Relaxed structures: TiSnPtS6

Sheets with different numbers of layers were taken from layered TiSnPtS6, stacked as in the bulk. Each sheet stands free in vacuum, and its atoms and in-plane lattice relaxed.

TiSnPtS6 (Cm), relaxed in rVV10:
{"group": "Cm", "cell": {"a": 13.195, "b": 3.601, "c": 8.174, "beta": 103.94}, "sites": [["Pt", "2a", 0.1729, 0.5, 0.3474], ["S", "2a", 0.0208, 0.5, 0.78], ["S", "2a", 0.1355, 0, 0.5321], ["S", "2a", 0.2003, 0, 0.1628], ["S", "2a", 0.3027, 0.5, 0.8544], ["S", "2a", 0.3619, 0.5, 0.4737], ["S", "2a", 0.4879, 0, 0.2151], ["Sn", "2a", 0.0006, 0, 0.9908], ["Ti", "2a", 0.3175, 0, 0.6438]]}

A sheet of TiSnPtS6 (Cm), 1 layer, relaxed in r2SCAN+rVV10:
9
Lattice="9.1638 -0.0048 0 -0.68 3.469 0 0 0 15.9771" pbc="T T F"
S 7.768 1.523 6.517
S 4.591 2.701 6.526
S 2.169 0.425 6.702
Ti 5.682 1.114 7.972
Pt 2.711 2.333 8.022
Sn 8.434 3.454 7.973
S 3.884 0.761 9.439
S 0.796 1.957 9.387
S 6.384 3.053 9.372

A sheet of TiSnPtS6 (Cm), 1 layer, relaxed in rVV10:
9
Lattice="9.3037 -0.0049 0 -0.6904 3.522 0 0 0 15.9771" pbc="T T F"
S 7.868 1.542 6.499
S 4.68 2.746 6.5
S 2.21 0.433 6.678
Ti 5.75 1.127 7.969
Pt 2.763 2.37 8.022
Sn 8.555 3.506 7.976
S 0.819 1.989 9.413
S 6.463 3.096 9.383
S 3.958 0.776 9.471

A sheet of TiSnPtS6 (Cm), 2 layers, relaxed in r2SCAN+rVV10:
18
Lattice="9.1756 -0.0034 0 -0.6803 3.4707 0 0 0 21.6712" pbc="T T F"
S 7.755 1.52 6.441
S 4.602 2.704 6.479
S 2.171 0.426 6.621
Ti 5.675 1.112 7.936
Pt 2.707 2.333 7.947
Sn 8.436 3.456 7.88
S 0.778 1.955 9.293
S 6.398 3.056 9.317
S 3.861 0.757 9.378
S 1.752 0.343 12.312
S 4.231 2.631 12.277
S 7.819 1.533 12.449
Sn 5.593 1.096 13.723
Ti 2.148 2.223 13.756
Pt 8.354 3.44 13.78
S 3.552 0.696 15.141
S 6.433 3.063 15.132
S 0.342 1.869 15.208

A sheet of TiSnPtS6 (Cm), 2 layers, relaxed in rVV10:
18
Lattice="9.3321 -0.0012 0 -0.6911 3.5256 0 0 0 21.6712" pbc="T T F"
S 7.865 1.542 6.464
S 4.704 2.753 6.511
S 2.221 0.435 6.636
Sn 8.575 3.511 7.913
Ti 5.755 1.128 7.991
Pt 2.764 2.372 7.99
S 0.798 1.987 9.351
S 6.498 3.104 9.378
S 3.938 0.772 9.455
S 4.278 2.669 12.216
S 1.805 0.354 12.258
S 7.964 1.561 12.368
Sn 5.682 1.114 13.672
Ti 2.164 2.255 13.728
Pt 8.505 3.498 13.728
S 3.602 0.706 15.112
S 6.552 3.115 15.102
S 0.353 1.9 15.196
